Relaxed structures: TaNb5N6

Superlattices of TaNb5N6 and TaNb5C6 were built with (0001) interfaces. Each has n planes of N and then n of C, and n was varied. Each stands free: its atoms and lattice relaxed, so the two kinds of layer share one in-plane lattice. The two pure crystals are given unstrained, in the same structure.

TaNb5C3N3 (P31m), 1 + 1 superlattice, relaxed in PBEsol (VASP):
{"group": "P31m", "cell": {"a": 5.218, "c": 5.434}, "sites": [["C", "3c", 0, 0.6674, 0.7498], ["N", "3c", 0, 0.6692, 0.2503], ["Nb", "2b", "1/3", "2/3", 0.5046], ["Nb", "3c", 0, 0.3346, 0.9949], ["Ta", "1a", 0, 0, 0.5055]]}

TaNb5C3N3 (P-62m), 2 + 2 superlattice, relaxed in PBEsol (VASP):
{"group": "P-62m", "cell": {"a": 5.225, "c": 10.856}, "sites": [["C", "6i", 0, 0.6674, 0.3729], ["N", "6i", 0, 0.6691, 0.1223], ["Nb", "3f", 0, 0.3348, 0], ["Nb", "3g", 0, 0.3346, 0.5], ["Nb", "4h", "1/3", "2/3", 0.2539], ["Ta", "2e", 0, 0, 0.2545]]}

TaNb5C6 (P-62m), relaxed in PBEsol (VASP):
{"group": "P-62m", "cell": {"a": 5.353, "c": 5.305}, "sites": [["C", "6i", 0, 0.6673, 0.2501], ["Nb", "2d", "1/3", "2/3", 0.5], ["Nb", "3f", 0, 0.3338, 0], ["Ta", "1b", 0, 0, 0.5]]}
